Relaxed structures: FeB4

Hydrostatic pressure was applied to FeB4. The atoms and the lattice relaxed at each pressure.

FeB4 (Pnnm), relaxed in RPBE (Quantum ESPRESSO):
{"group": "Pnnm", "cell": {"a": 4.543, "b": 5.294, "c": 3.013}, "sites": [["B", "4g", 0.1609, 0.8732, 0.5], ["B", "4g", 0.2484, 0.1871, 0.5], ["Fe", "2d", 0, 0.5, 0.5]]}

FeB4 (Pnnm), relaxed in PBE (SIESTA):
{"group": "Pnnm", "cell": {"a": 4.524, "b": 5.311, "c": 3.016}, "sites": [["B", "4g", 0.1623, 0.8734, 0.5], ["B", "4g", 0.2496, 0.6877, 0], ["Fe", "2d", 0, 0.5, 0.5]]}

FeB4 (Pnnm), at 2.5 GPa, relaxed in PBEsol (GPAW):
{"group": "Pnnm", "cell": {"a": 4.462, "b": 5.266, "c": 2.983}, "sites": [["B", "4g", 0.1609, 0.8741, 0.5], ["B", "4g", 0.2493, 0.6876, 0], ["Fe", "2d", 0, 0.5, 0.5]]}

FeB4 (Pnnm), at 2.5 GPa, relaxed in RPBE (Quantum ESPRESSO):
{"group": "Pnnm", "cell": {"a": 4.525, "b": 5.285, "c": 3.002}, "sites": [["B", "4g", 0.1607, 0.8736, 0.5], ["B", "4g", 0.2487, 0.1873, 0.5], ["Fe", "2d", 0, 0.5, 0.5]]}

FeB4 (Pnnm), at 2.5 GPa, relaxed in r2SCAN (VASP):
{"group": "Pnnm", "cell": {"a": 4.496, "b": 5.246, "c": 2.991}, "sites": [["B", "4g", 0.1623, 0.8731, 0.5], ["B", "4g", 0.2482, 0.1875, 0.5], ["Fe", "2d", 0, 0.5, 0.5]]}

FeB4 (Pnnm), at 2.5 GPa, relaxed in PBE (SIESTA):
{"group": "Pnnm", "cell": {"a": 4.506, "b": 5.303, "c": 3.007}, "sites": [["B", "4g", 0.1623, 0.8737, 0.5], ["B", "4g", 0.2493, 0.6879, 0], ["Fe", "2d", 0, 0.5, 0.5]]}

FeB4 (Pnnm), at 5 GPa, relaxed in PBEsol (GPAW):
{"group": "Pnnm", "cell": {"a": 4.446, "b": 5.257, "c": 2.973}, "sites": [["B", "4g", 0.1607, 0.8745, 0.5], ["B", "4g", 0.249, 0.6878, 0], ["Fe", "2d", 0, 0.5, 0.5]]}

FeB4 (Pnnm), at 5 GPa, relaxed in RPBE (Quantum ESPRESSO):
{"group": "Pnnm", "cell": {"a": 4.507, "b": 5.276, "c": 2.992}, "sites": [["B", "4g", 0.1605, 0.8739, 0.5], ["B", "4g", 0.249, 0.1876, 0.5], ["Fe", "2d", 0, 0.5, 0.5]]}

FeB4 (Pnnm), at 5 GPa, relaxed in r2SCAN (VASP):
{"group": "Pnnm", "cell": {"a": 4.48, "b": 5.237, "c": 2.981}, "sites": [["B", "4g", 0.162, 0.8734, 0.5], ["B", "4g", 0.2486, 0.1877, 0.5], ["Fe", "2d", 0, 0.5, 0.5]]}

FeB4 (Pnnm), at 5 GPa, relaxed in PBE (SIESTA):
{"group": "Pnnm", "cell": {"a": 4.493, "b": 5.294, "c": 2.995}, "sites": [["B", "4g", 0.1619, 0.874, 0.5], ["B", "4g", 0.2492, 0.6881, 0], ["Fe", "2d", 0, 0.5, 0.5]]}

FeB4 (Pnnm), at 7.5 GPa, relaxed in PBEsol (GPAW):
{"group": "Pnnm", "cell": {"a": 4.431, "b": 5.249, "c": 2.964}, "sites": [["B", "4g", 0.1606, 0.8747, 0.5], ["B", "4g", 0.2488, 0.688, 0], ["Fe", "2d", 0, 0.5, 0.5]]}

FeB4 (Pnnm), at 7.5 GPa, relaxed in RPBE (Quantum ESPRESSO):
{"group": "Pnnm", "cell": {"a": 4.49, "b": 5.267, "c": 2.982}, "sites": [["B", "4g", 0.1604, 0.8742, 0.5], ["B", "4g", 0.2493, 0.1878, 0.5], ["Fe", "2d", 0, 0.5, 0.5]]}

FeB4 (Pnnm), at 7.5 GPa, relaxed in r2SCAN (VASP):
{"group": "Pnnm", "cell": {"a": 4.464, "b": 5.228, "c": 2.972}, "sites": [["B", "4g", 0.1619, 0.8737, 0.5], ["B", "4g", 0.2489, 0.1878, 0.5], ["Fe", "2d", 0, 0.5, 0.5]]}

FeB4 (Pnnm), at 7.5 GPa, relaxed in PBE (SIESTA):
{"group": "Pnnm", "cell": {"a": 4.468, "b": 5.283, "c": 2.986}, "sites": [["B", "4g", 0.1619, 0.8743, 0.5], ["B", "4g", 0.2489, 0.6883, 0], ["Fe", "2d", 0, 0.5, 0.5]]}

FeB4 (Pnnm), at 10 GPa, relaxed in PBEsol (GPAW):
{"group": "Pnnm", "cell": {"a": 4.416, "b": 5.242, "c": 2.955}, "sites": [["B", "4g", 0.1605, 0.875, 0.5], ["B", "4g", 0.2486, 0.6882, 0], ["Fe", "2d", 0, 0.5, 0.5]]}

FeB4 (Pnnm), at 10 GPa, relaxed in RPBE (Quantum ESPRESSO):
{"group": "Pnnm", "cell": {"a": 4.473, "b": 5.259, "c": 2.972}, "sites": [["B", "4g", 0.1602, 0.8746, 0.5], ["B", "4g", 0.2495, 0.188, 0.5], ["Fe", "2d", 0, 0.5, 0.5]]}

FeB4 (Pnnm), at 10 GPa, relaxed in r2SCAN (VASP):
{"group": "Pnnm", "cell": {"a": 4.449, "b": 5.22, "c": 2.963}, "sites": [["B", "4g", 0.1617, 0.874, 0.5], ["B", "4g", 0.2492, 0.188, 0.5], ["Fe", "2d", 0, 0.5, 0.5]]}

FeB4 (Pnnm), at 10 GPa, relaxed in PBE (SIESTA):
{"group": "Pnnm", "cell": {"a": 4.454, "b": 5.275, "c": 2.977}, "sites": [["B", "4g", 0.162, 0.8745, 0.5], ["B", "4g", 0.2487, 0.6885, 0], ["Fe", "2d", 0, 0.5, 0.5]]}
